KNaCrF5 (Cmcm)

The starting structure is that of K2SbF5 (Cmcm), with Sb replaced by Cr, and the K on one of its sites replaced by Na.

Method
VASP relaxed the atoms and the lattice in PBE+U, with PBE PAW potentials (F, Na_pv, K_sv, Cr_pv), a 520 eV cutoff, Gaussian smearing of 0.05 eV, U = 3.7 eV on Cr d and 4×4×4 k-points along the computed cell's own vectors. r2SCAN was run once at that geometry, with no U, from the same starting spins. Its potential for Cr has the 3p shell in the core. The spins are collinear and spin–orbit coupling is left out, so no moment has an orbital part. An atom's moment is the part within a sphere round it, so the atoms' moments needn't add up to the cell's. In a test, such moments on V to Ni lay typically 0.2 to 0.4 μB from measured ordered moments. In a test, a search of spin orders like the one below ended with antiparallel spins for three in four known antiferromagnets, and with parallel ones for seven in eight ferromagnets.

Computing times, on virtual CPUs of a shared server
Method | k-points | Work | Runs | Total CPU time
PBE+U (VASP) | 4×4×4 | 1 cell of 16 atoms, relaxed | 3 | 87 min
r2SCAN (VASP) | 4×4×4 | 1 cell of 16 atoms, fixed geometry | 1 | 80 min
A total includes any relaxation, mostly from another method's geometry, and further runs for band edges, spin states, other properties or references, whose cells and meshes can differ.

A machine-learned potential finds that the relaxed structure, once disturbed, distorts and gains about 92 meV per atom or more. The PBE+U formation energy is against the pure elements, each relaxed by the same method but with no U on Cr. It includes the fitted corrections of Wang et al. (2021) that the Materials Project uses: −0.462 eV for each F and −1.999 eV for each Cr. In a test on known compounds, such values lay typically 0.05 eV per atom from measured enthalpies, and over 0.18 in one case of ten. It doesn't show whether the crystal is stable against other compounds.

Structure
The crystal is orthorhombic (Cmcm). Its 16-atom cell in fractional coordinates:
a, b, c = 7.611, 7.611, 5.926 Å; α, β, γ = 90°, 90°, 134.48°
F 0.1258 0.3348 0.4776
F 0.3348 0.1258 0.5224
F 0.8742 0.6652 0.9776
F 0.6652 0.8742 0.0224
F 0.8742 0.6652 0.5224
F 0.6652 0.8742 0.4776
F 0.2464 0.7536 0.75
F 0.7536 0.2464 0.25
F 0.3348 0.1258 0.9776
F 0.1258 0.3348 0.0224
Na 0.4195 0.5805 0.75
Na 0.5805 0.4195 0.25
K 0.2494 0.7506 0.25
K 0.7506 0.2494 0.75
Cr 0.8881 0.1119 0.25
Cr 0.1119 0.8881 0.75

Spin moments in μB, in the same order of atoms:
PBE+U: 0.01 0.01 0.01 0.01 0.01 0.01 0.00 0.00 0.01 0.01 0.00 0.00 0.00 0.00 2.89 2.89
r2SCAN: 0.02 0.02 0.02 0.02 0.02 0.02 0.01 0.01 0.02 0.02 0.00 0.00 0.00 0.00 2.84 2.84

Results
Property | Method and value
Net spin moment of the 16-atom cell | PBE+U gives 6.00 μB, r2SCAN gives 6.00 μB
Formation energy | PBE+U gives −3.001 eV/atom
Volume | PBE+U gives 15.31 Å³ per atom

In PBE+U the state given has parallel spins, and a gap at the computed k-points. Its spins started with sizes of 4 μB on Cr. The crystal was first relaxed from a start with parallel spins, and one other pattern of signs was then tried at that geometry. The first state is the one given. The other had antiparallel spins that cancel, and lay within 1 meV per atom of Cr of it, above or below. So small a difference leaves the true order open. The relaxation kept the symmetry of the atoms and their starting spins. Any distortions of under 0.02 Å were then averaged out.